Relaxed structures: Lu4IrCuZn2

In Lu4IrCuZn2, every Lu atom was replaced by Sc or Y. Each began in the structure of Lu4IrCuZn2, and the atoms and the lattice relaxed within its symmetry.

Sc4IrCuZn2 (R-3m), relaxed in PBEsol:
{"group": "R-3m", "cell": {"a": 4.59, "c": 22.488}, "sites": [["Cu", "3b", 0, 0, 0.5], ["Ir", "3a", 0, 0, 0], ["Sc", "6c", 0, 0, 0.1236], ["Sc", "6c", 0, 0, 0.3738], ["Zn", "6c", 0, 0, 0.2491]]}

Y4IrCuZn2 (R-3m), relaxed in PBEsol:
{"group": "R-3m", "cell": {"a": 4.885, "c": 23.987}, "sites": [["Cu", "3b", 0, 0, 0.5], ["Ir", "3a", 0, 0, 0], ["Y", "6c", 0, 0, 0.1228], ["Y", "6c", 0, 0, 0.373], ["Zn", "6c", 0, 0, 0.2472]]}

Sc4IrCuZn2 (R-3m), held on the lattice of Lu4IrCuZn2, relaxed in r2SCAN:
{"group": "R-3m", "cell": {"a": 4.807, "c": 23.555}, "sites": [["Cu", "3b", 0, 0, 0.5], ["Ir", "3a", 0, 0, 0], ["Sc", "6c", 0, 0, 0.1211], ["Sc", "6c", 0, 0, 0.3718], ["Zn", "6c", 0, 0, 0.2475]]}

Sc4IrCuZn2 (R-3m), held on the lattice of Lu4IrCuZn2, relaxed in PBEsol:
{"group": "R-3m", "cell": {"a": 4.766, "c": 23.383}, "sites": [["Cu", "3b", 0, 0, 0.5], ["Ir", "3a", 0, 0, 0], ["Sc", "6c", 0, 0, 0.1213], ["Sc", "6c", 0, 0, 0.3719], ["Zn", "6c", 0, 0, 0.2476]]}
